Relaxed structures: LiPb

The amount of Ni in LiPb was varied, by putting it in place of one Li atom in cells of 32, 16 and 8 atoms. In each cell the atoms and the lattice relaxed.

LiPb (Pm-3m), relaxed in PBEsol (our DFT code):
{"group": "Pm-3m", "cell": {"a": 3.513}, "sites": [["Li", "1a", 0, 0, 0], ["Pb", "1b", 0.5, 0.5, 0.5]]}

LiPb (Pm-3m), relaxed in optB88-vdW (VASP):
{"group": "Pm-3m", "cell": {"a": 3.568}, "sites": [["Li", "1a", 0, 0, 0], ["Pb", "1b", 0.5, 0.5, 0.5]]}

LiPb (Pm-3m), relaxed in HSE06 (our DFT code):
{"group": "Pm-3m", "cell": {"a": 3.533}, "sites": [["Li", "1a", 0, 0, 0], ["Pb", "1b", 0.5, 0.5, 0.5]]}

LiPb (Pm-3m), relaxed in vdW-DF-cx (SIESTA):
{"group": "Pm-3m", "cell": {"a": 3.541}, "sites": [["Li", "1a", 0, 0, 0], ["Pb", "1b", 0.5, 0.5, 0.5]]}

Ni substituting for Li in LiPb (Pm-3m), 6.25% Ni, relaxed in PBEsol (our DFT code):
{"group": "Fm-3m", "cell": {"a": 13.985}, "sites": [["Li", "4b", 0, 0, 0.5], ["Li", "8c", 0.25, 0.25, 0.25], ["Li", "24d", 0, 0.25, 0.25], ["Li", "24e", 0, 0, 0.2517], ["Ni", "4a", 0, 0, 0], ["Pb", "32f", 0.1202, 0.1202, 0.1202], ["Pb", "32f", 0.1235, 0.1235, 0.3765]]}

Ni substituting for Li in LiPb (Pm-3m), 6.25% Ni, relaxed in r2SCAN (our DFT code):
{"group": "Fm-3m", "cell": {"a": 14.111}, "sites": [["Li", "4b", 0, 0, 0.5], ["Li", "8c", 0.25, 0.25, 0.25], ["Li", "24d", 0, 0.25, 0.25], ["Li", "24e", 0, 0, 0.2523], ["Ni", "4a", 0, 0, 0], ["Pb", "32f", 0.1195, 0.1195, 0.1195], ["Pb", "32f", 0.1229, 0.1229, 0.3771]]}

Ni substituting for Li in LiPb (Pm-3m), 6.25% Ni, relaxed in HSE06 (our DFT code):
{"group": "Fm-3m", "cell": {"a": 14.091}, "sites": [["Li", "4b", 0, 0, 0.5], ["Li", "8c", 0.25, 0.25, 0.25], ["Li", "24d", 0, 0.25, 0.25], ["Li", "24e", 0, 0, 0.252], ["Ni", "4a", 0, 0, 0], ["Pb", "32f", 0.1196, 0.1196, 0.1196], ["Pb", "32f", 0.1231, 0.1231, 0.3769]]}

Ni substituting for Li in LiPb (Pm-3m), 6.25% Ni, relaxed in vdW-DF-cx (SIESTA):
{"group": "Fm-3m", "cell": {"a": 14.085}, "sites": [["Li", "4b", 0, 0, 0.5], ["Li", "8c", 0.25, 0.25, 0.25], ["Li", "24d", 0, 0.25, 0.25], ["Li", "24e", 0, 0, 0.2527], ["Ni", "4a", 0, 0, 0], ["Pb", "32f", 0.1201, 0.1201, 0.1201], ["Pb", "32f", 0.1237, 0.1237, 0.3763]]}

Ni substituting for Li in LiPb (Pm-3m), 12.5% Ni, relaxed in PBEsol (our DFT code):
{"group": "Pm-3m", "cell": {"a": 6.978}, "sites": [["Li", "1b", 0.5, 0.5, 0.5], ["Li", "3c", 0, 0.5, 0.5], ["Li", "3d", 0, 0, 0.5], ["Ni", "1a", 0, 0, 0], ["Pb", "8g", 0.2385, 0.2385, 0.2385]]}

Ni substituting for Li in LiPb (Pm-3m), 12.5% Ni, relaxed in r2SCAN (our DFT code):
{"group": "Pm-3m", "cell": {"a": 7.048}, "sites": [["Li", "1b", 0.5, 0.5, 0.5], ["Li", "3c", 0, 0.5, 0.5], ["Li", "3d", 0, 0, 0.5], ["Ni", "1a", 0, 0, 0], ["Pb", "8g", 0.2364, 0.2364, 0.2364]]}

Ni substituting for Li in LiPb (Pm-3m), 12.5% Ni, relaxed in HSE06 (our DFT code):
{"group": "Pm-3m", "cell": {"a": 7.032}, "sites": [["Li", "1b", 0.5, 0.5, 0.5], ["Li", "3c", 0, 0.5, 0.5], ["Li", "3d", 0, 0, 0.5], ["Ni", "1a", 0, 0, 0], ["Pb", "8g", 0.2369, 0.2369, 0.2369]]}

Ni substituting for Li in LiPb (Pm-3m), 12.5% Ni, relaxed in vdW-DF-cx (SIESTA):
{"group": "Pm-3m", "cell": {"a": 7.021}, "sites": [["Li", "1b", 0.5, 0.5, 0.5], ["Li", "3c", 0, 0.5, 0.5], ["Li", "3d", 0, 0, 0.5], ["Ni", "1a", 0, 0, 0], ["Pb", "8g", 0.2387, 0.2387, 0.2387]]}

Ni substituting for Li in LiPb (Pm-3m), 25% Ni, relaxed in PBEsol (our DFT code):
{"group": "R3m", "cell": {"a": 9.627, "c": 6.165}, "sites": [["Li", "9b", 0.0189, 0.5095, 0.9828], ["Ni", "3a", 0, 0, 0.1092], ["Pb", "3a", 0, 0, 0.5379], ["Pb", "9b", 0.167, 0.3341, 0.8144]]}

Ni substituting for Li in LiPb (Pm-3m), 25% Ni, relaxed in HSE06 (our DFT code):
{"group": "R3m", "cell": {"a": 9.746, "c": 6.18}, "sites": [["Li", "9b", 0.177, 0.3541, 0.357], ["Ni", "3a", 0, 0, 0.8772], ["Pb", "3a", 0, 0, 0.4525], ["Pb", "9b", 0.0073, 0.5037, 0.5308]]}

Ni substituting for Li in LiPb (Pm-3m), 25% Ni, relaxed in vdW-DF-cx (SIESTA):
{"group": "R3m", "cell": {"a": 9.757, "c": 6.219}, "sites": [["Li", "9b", 0.1772, 0.3544, 0.3537], ["Ni", "3a", 0, 0, 0.8685], ["Pb", "3a", 0, 0, 0.4417], ["Pb", "9b", 0.0097, 0.5048, 0.5304]]}
